Relaxed structures: ScOI

In a sheet of ScOI, one O atom in 8 (site 2 of 2) was replaced by N, F or S. All runs used one cell of 24 atoms, in which the atoms and the in-plane lattice relaxed.

A sheet of ScOI, relaxed in r2SCAN:
24
Lattice="0 -7.7396 0 7.2226 3.8698 0 0 0 19.4816" pbc="T T F"
I 6.008 -3.87 6.521
I 6.008 0 6.521
I 2.418 -5.805 6.886
I 2.418 -1.935 6.886
Sc 0.621 -3.87 8.774
Sc 4.224 -3.87 8.804
Sc 0.621 0 8.774
Sc 4.224 0 8.804
O 0.588 -5.805 9.637
O 0.588 -1.935 9.637
O 4.257 -1.935 9.64
O 4.257 1.935 9.64
O 2.395 -3.87 9.841
O 6.064 -3.87 9.844
O 2.395 0 9.841
O 6.064 0 9.844
Sc 2.428 -5.805 10.678
Sc 2.428 -1.935 10.678
Sc 6.031 -1.935 10.708
Sc 6.031 1.935 10.708
I 4.234 -3.87 12.595
I 4.234 0 12.595
I 0.644 -5.805 12.961
I 0.644 -1.935 12.961

A sheet of ScOI, relaxed in PBEsol:
24
Lattice="0 -7.6577 0 7.1534 3.8289 0 0 0 19.4816" pbc="T T F"
I 5.953 -3.829 6.533
I 5.953 0 6.533
I 2.395 -5.743 6.912
I 2.395 -1.914 6.912
Sc 0.618 -3.829 8.775
Sc 4.179 -3.829 8.799
Sc 0.618 0 8.775
Sc 4.179 0 8.799
O 0.586 -5.743 9.642
O 0.586 -1.914 9.642
O 4.214 -1.914 9.636
O 4.214 1.914 9.636
O 2.375 -3.829 9.845
O 6.003 -3.829 9.839
O 2.375 0 9.845
O 6.003 0 9.839
Sc 2.409 -5.743 10.683
Sc 2.409 -1.914 10.683
Sc 5.97 -1.914 10.707
Sc 5.97 1.914 10.707
I 4.194 -3.829 12.57
I 4.194 0 12.57
I 0.636 -5.743 12.949
I 0.636 -1.914 12.949

A sheet of ScOI, relaxed in r2SCAN+D3(BJ)-ATM:
24
Lattice="0 -7.714 0 7.1977 3.857 0 0 0 19.4816" pbc="T T F"
I 5.989 -3.857 6.522
I 5.989 0 6.522
I 2.41 -5.785 6.892
I 2.41 -1.928 6.892
Sc 0.62 -3.857 8.773
Sc 4.208 -3.857 8.8
Sc 0.62 0 8.773
Sc 4.208 0 8.8
O 0.587 -5.785 9.638
O 0.587 -1.928 9.638
O 4.242 -1.928 9.638
O 4.242 1.928 9.638
O 2.387 -3.857 9.844
O 6.042 -3.857 9.844
O 2.387 0 9.844
O 6.042 0 9.844
Sc 2.421 -5.785 10.682
Sc 2.421 -1.928 10.682
Sc 6.009 -1.928 10.709
Sc 6.009 1.928 10.709
I 4.219 -3.857 12.59
I 4.219 0 12.59
I 0.64 -5.785 12.959
I 0.64 -1.928 12.959

N substituting for O (site 2 of 2) in a sheet of ScOI, 1 in 8, relaxed in r2SCAN:
24
Lattice="0 -7.6289 0 7.3107 3.8145 0 0 0 19.4816" pbc="T T F"
I 6.11 -3.808 6.463
I 6.11 -0.006 6.463
I 2.514 -5.722 6.814
I 2.468 -1.907 6.844
Sc 0.632 -3.853 8.818
Sc 4.259 -3.818 8.793
Sc 0.632 0.039 8.818
Sc 4.259 0.003 8.793
O 4.311 -1.907 9.625
O 4.283 1.907 9.633
N 0.602 -5.722 9.677
O 0.606 -1.907 9.722
O 2.458 -3.79 9.823
O 6.09 -3.846 9.81
O 2.458 -0.025 9.823
O 6.09 0.032 9.81
Sc 2.407 -5.722 10.665
Sc 2.479 -1.907 10.671
Sc 6.133 -1.907 10.674
Sc 6.074 1.907 10.686
I 4.277 -3.813 12.638
I 4.277 -0.001 12.638
I 0.638 -1.907 13.024
I 0.632 -5.722 13.055

N substituting for O (site 2 of 2) in a sheet of ScOI, 1 in 8, relaxed in PBEsol:
24
Lattice="0 -7.5359 0 7.246 3.7679 0 0 0 19.4816" pbc="T T F"
I 6.058 -3.761 6.474
I 6.058 -0.007 6.474
I 2.485 -5.652 6.849
I 2.441 -1.884 6.874
Sc 0.631 -3.804 8.819
Sc 4.216 -3.771 8.784
Sc 0.631 0.036 8.819
Sc 4.216 0.003 8.784
O 4.27 -1.884 9.623
O 4.242 1.884 9.632
N 0.6 -5.652 9.687
O 0.604 -1.884 9.737
O 6.034 -3.799 9.797
O 2.439 -3.744 9.825
O 2.439 -0.024 9.825
O 6.034 0.031 9.797
Sc 2.393 -5.652 10.673
Sc 2.465 -1.884 10.682
Sc 6.073 -1.884 10.672
Sc 6.016 1.884 10.687
I 4.242 -3.767 12.608
I 4.242 -0.001 12.608
I 0.623 -5.652 13.037
I 0.63 -1.884 13.014

N substituting for O (site 2 of 2) in a sheet of ScOI, 1 in 8, relaxed in r2SCAN+D3(BJ)-ATM:
24
Lattice="0 -7.6026 0 7.2857 3.8013 0 0 0 19.4816" pbc="T T F"
I 6.09 -3.795 6.464
I 6.09 -0.006 6.464
I 2.501 -5.702 6.822
I 2.457 -1.901 6.852
Sc 0.631 -3.839 8.818
Sc 4.243 -3.804 8.788
Sc 0.631 0.038 8.818
Sc 4.243 0.003 8.788
O 4.296 -1.901 9.623
O 4.267 1.901 9.63
N 0.601 -5.702 9.679
O 0.605 -1.901 9.725
O 2.451 -3.776 9.825
O 6.069 -3.833 9.807
O 2.451 -0.025 9.825
O 6.069 0.032 9.807
Sc 2.402 -5.702 10.669
Sc 2.474 -1.901 10.676
Sc 6.11 -1.901 10.675
Sc 6.051 1.901 10.687
I 4.263 -3.8 12.63
I 4.263 -0.001 12.63
I 0.634 -1.901 13.023
I 0.629 -5.702 13.054

F substituting for O (site 2 of 2) in a sheet of ScOI, 1 in 8, spin-polarized, relaxed in r2SCAN:
24
Lattice="0 -7.7606 0 7.2631 3.8803 0 0 0 19.4816" pbc="T T F"
I 6.013 -3.883 6.523
I 6.013 0.002 6.523
I 2.384 -5.82 6.922
I 2.414 -1.94 6.869
Sc 0.64 -3.791 8.719
Sc 0.64 -0.089 8.719
Sc 4.254 -3.88 8.83
Sc 4.254 0 8.83
F 0.581 -5.82 9.575
O 0.589 -1.94 9.576
O 4.241 -1.94 9.665
O 4.336 1.94 9.658
O 2.374 -3.912 9.847
O 2.374 0.032 9.847
O 6.153 -3.842 9.859
O 6.153 -0.038 9.859
Sc 2.573 -5.82 10.746
Sc 2.425 -1.94 10.684
Sc 6.101 1.94 10.706
Sc 5.959 -1.94 10.765
I 4.26 -3.88 12.594
I 4.26 0 12.594
I 0.643 -5.82 12.906
I 0.641 -1.94 12.961

F substituting for O (site 2 of 2) in a sheet of ScOI, 1 in 8, spin-polarized, relaxed in PBEsol:
24
Lattice="0 -7.675 0 7.1899 3.8375 0 0 0 19.4816" pbc="T T F"
I 5.954 -3.841 6.536
I 5.954 0.004 6.536
I 2.362 -5.756 6.949
I 2.4 -1.919 6.901
Sc 0.632 -3.751 8.715
Sc 0.632 -0.087 8.715
Sc 4.206 -3.835 8.827
Sc 4.206 -0.002 8.827
F 0.576 -5.756 9.584
O 0.587 -1.919 9.58
O 4.29 1.919 9.65
O 4.193 -1.919 9.665
O 2.351 -3.872 9.853
O 6.085 -3.799 9.856
O 2.351 0.034 9.853
O 6.085 -0.038 9.856
Sc 2.551 -5.756 10.742
Sc 2.395 -1.919 10.685
Sc 6.04 1.919 10.706
Sc 5.895 -1.919 10.764
I 4.221 -3.839 12.568
I 4.221 0.002 12.568
I 0.641 -5.756 12.894
I 0.635 -1.919 12.949

F substituting for O (site 2 of 2) in a sheet of ScOI, 1 in 8, spin-polarized, relaxed in r2SCAN+D3(BJ)-ATM:
24
Lattice="0 -7.7344 0 7.2353 3.8672 0 0 0 19.4816" pbc="T T F"
I 5.992 -3.87 6.524
I 5.992 0.002 6.524
I 2.378 -5.801 6.928
I 2.41 -1.934 6.876
Sc 0.638 -3.779 8.718
Sc 0.638 -0.088 8.718
Sc 4.236 -3.867 8.827
Sc 4.236 0 8.827
F 0.579 -5.801 9.574
O 0.587 -1.934 9.577
O 4.224 -1.934 9.663
O 4.319 1.934 9.655
O 2.365 -3.898 9.85
O 2.365 0.031 9.85
O 6.129 -3.829 9.858
O 6.129 -0.038 9.858
Sc 2.561 -5.801 10.75
Sc 2.416 -1.934 10.688
Sc 6.076 1.934 10.707
Sc 5.937 -1.934 10.766
I 4.243 -3.867 12.589
I 4.243 0 12.589
I 0.638 -5.801 12.906
I 0.636 -1.934 12.96

S substituting for O (site 2 of 2) in a sheet of ScOI, 1 in 8, relaxed in r2SCAN:
24
Lattice="0 -8.0089 0 7.3174 4.0044 0 0 0 19.4816" pbc="T T F"
I 6.109 -3.976 6.53
I 6.109 -0.029 6.53
I 2.814 -6.007 6.803
I 2.332 -2.002 6.852
Sc 0.642 -3.714 8.702
Sc 0.642 -0.29 8.702
Sc 4.31 -4.051 8.853
Sc 4.31 0.047 8.853
S 0.471 -6.007 9.269
O 4.312 -2.002 9.631
O 4.283 2.002 9.717
O 2.446 -3.95 9.827
O 0.604 -2.002 9.761
O 2.446 -0.054 9.827
O 6.095 -4.115 9.892
O 6.095 0.11 9.892
Sc 2.505 -6.007 10.67
Sc 2.498 -2.002 10.694
Sc 5.932 -2.002 10.809
Sc 6.07 2.002 10.786
I 4.263 -3.983 12.634
I 4.263 -0.022 12.634
I 0.659 -6.007 12.91
I 0.665 -2.002 13.002

S substituting for O (site 2 of 2) in a sheet of ScOI, 1 in 8, relaxed in PBEsol:
24
Lattice="0 -7.9261 0 7.237 3.9631 0 0 0 19.4816" pbc="T T F"
I 6.045 -3.931 6.548
I 6.045 -0.032 6.548
I 2.797 -5.945 6.832
I 2.319 -1.982 6.88
Sc 0.638 -3.666 8.709
Sc 0.638 -0.297 8.709
Sc 4.261 -4.006 8.852
Sc 4.261 0.043 8.852
S 0.453 -5.945 9.226
O 4.259 -1.982 9.619
O 4.24 1.982 9.709
O 2.414 -3.916 9.832
O 0.599 -1.982 9.794
O 2.414 -0.047 9.832
O 6.034 -4.062 9.897
O 6.034 0.099 9.897
Sc 2.464 -5.945 10.65
Sc 2.477 -1.982 10.71
Sc 5.873 -1.982 10.793
Sc 5.998 1.982 10.797
I 4.207 -3.94 12.603
I 4.207 -0.023 12.603
I 0.65 -5.945 12.879
I 0.656 -1.982 13.005

S substituting for O (site 2 of 2) in a sheet of ScOI, 1 in 8, relaxed in r2SCAN+D3(BJ)-ATM:
24
Lattice="0 -7.9796 0 7.2881 3.9898 0 0 0 19.4816" pbc="T T F"
I 6.086 -3.962 6.53
I 6.086 -0.028 6.53
I 2.791 -5.985 6.806
I 2.338 -1.995 6.859
Sc 0.642 -3.7 8.7
Sc 0.642 -0.289 8.7
Sc 4.291 -4.034 8.849
Sc 4.291 0.044 8.849
S 0.469 -5.985 9.269
O 4.293 -1.995 9.628
O 4.266 1.995 9.71
O 2.436 -3.937 9.831
O 0.602 -1.995 9.764
O 2.436 -0.053 9.831
O 6.071 -4.096 9.893
O 6.071 0.106 9.893
Sc 2.496 -5.985 10.674
Sc 2.488 -1.995 10.701
Sc 5.909 -1.995 10.808
Sc 6.045 1.995 10.787
I 4.244 -3.97 12.628
I 4.244 -0.02 12.628
I 0.653 -5.985 12.909
I 0.659 -1.995 13.002
